Relaxed structures: NbMo3S8

One point defect at a time was put into NbMo3S8: S vacancy (site 1 of 4); S vacancy (site 4 of 4); S interstitial. The perfect cell has 36 atoms. Its lattice was held, and the atoms relaxed.

A neutral S vacancy (site 1 of 4) in NbMo3S8 (P-6m2), 36-atom cell, relaxed in PBE+D3(BJ) (VASP):
{"group": "P31m", "cell": {"a": 5.517, "c": 23.984}, "sites": [["Mo", "1a", 0, 0, 0.0005], ["Mo", "2b", "1/3", "2/3", 0.0005], ["Mo", "3c", 0, 0.664, 0.2499], ["Mo", "3c", 0, 0.6667, 0.75], ["Nb", "1a", 0, 0, 0.5], ["Nb", "2b", "1/3", "2/3", 0.4997], ["S", "1a", 0, 0, 0.3116], ["S", "1a", 0, 0, 0.6853], ["S", "1a", 0, 0, 0.8147], ["S", "2b", "1/3", "2/3", 0.1852], ["S", "2b", "1/3", "2/3", 0.315], ["S", "2b", "1/3", "2/3", 0.6853], ["S", "2b", "1/3", "2/3", 0.8147], ["S", "3c", 0, 0.6665, 0.5668], ["S", "3c", 0, 0.6667, 0.9358], ["S", "3c", 0, 0.6668, 0.0653], ["S", "3c", 0, 0.6671, 0.4329]]}

A neutral S vacancy (site 4 of 4) in NbMo3S8 (P-6m2), 36-atom cell, relaxed in PBE+D3(BJ) (VASP):
{"group": "P31m", "cell": {"a": 5.517, "c": 23.984}, "sites": [["Mo", "1a", 0, 0, 0.2505], ["Mo", "1a", 0, 0, 0.7498], ["Mo", "2b", "1/3", "2/3", 0.2506], ["Mo", "2b", "1/3", "2/3", 0.7497], ["Mo", "3c", 0, 0.3333, 0.0002], ["Nb", "3c", 0, 0.3418, 0.4987], ["S", "1a", 0, 0, 0.0649], ["S", "1a", 0, 0, 0.4355], ["S", "1a", 0, 0, 0.9354], ["S", "2b", "1/3", "2/3", 0.0649], ["S", "2b", "1/3", "2/3", 0.4318], ["S", "2b", "1/3", "2/3", 0.5668], ["S", "2b", "1/3", "2/3", 0.9354], ["S", "3c", 0, 0.3327, 0.3152], ["S", "3c", 0, 0.3329, 0.685], ["S", "3c", 0, 0.3335, 0.8145], ["S", "3c", 0, 0.3335, 0.1858]]}

A neutral S interstitial in NbMo3S8 (P-6m2), 36-atom cell, relaxed in PBE+D3(BJ) (VASP):
37
Lattice="0 5.5172 0 -4.778 -2.7586 0 0 0 23.9838" pbc="T T T"
Mo -1.183 1.14 0.501
Mo -4.374 1.15 0.501
Mo -2.788 3.898 0.501
S -4.374 -0.691 2.036
S -2.777 2.06 2.036
S -1.193 4.819 2.036
S -4.373 1.145 4.643
S -1.187 1.144 4.643
S -2.78 3.903 4.644
Mo -4.373 -0.695 6.181
Mo -2.78 2.064 6.181
Mo -1.187 4.823 6.181
S -4.373 1.145 7.72
S -1.187 1.144 7.72
S -2.78 3.903 7.72
S -4.372 -0.695 10.298
S -2.78 2.064 10.298
S -1.187 4.823 10.298
Nb -4.372 1.143 11.893
Nb -1.188 1.145 11.893
Nb -2.779 3.904 11.893
S -4.372 -0.697 13.478
S -2.782 2.066 13.478
S -1.184 4.824 13.478
S -2.778 0.226 15.851
S -4.371 2.985 15.933
S -1.186 2.984 15.851
Mo -4.371 1.07 17.406
Mo -1.251 1.183 17.406
Mo -2.713 3.942 17.407
S -4.371 2.984 18.823
S -2.779 0.226 19.005
S -1.186 2.984 19.005
S -4.38 2.979 20.735
S -4.374 -0.667 22.938
S -2.757 2.049 22.938
S -1.215 4.807 22.939
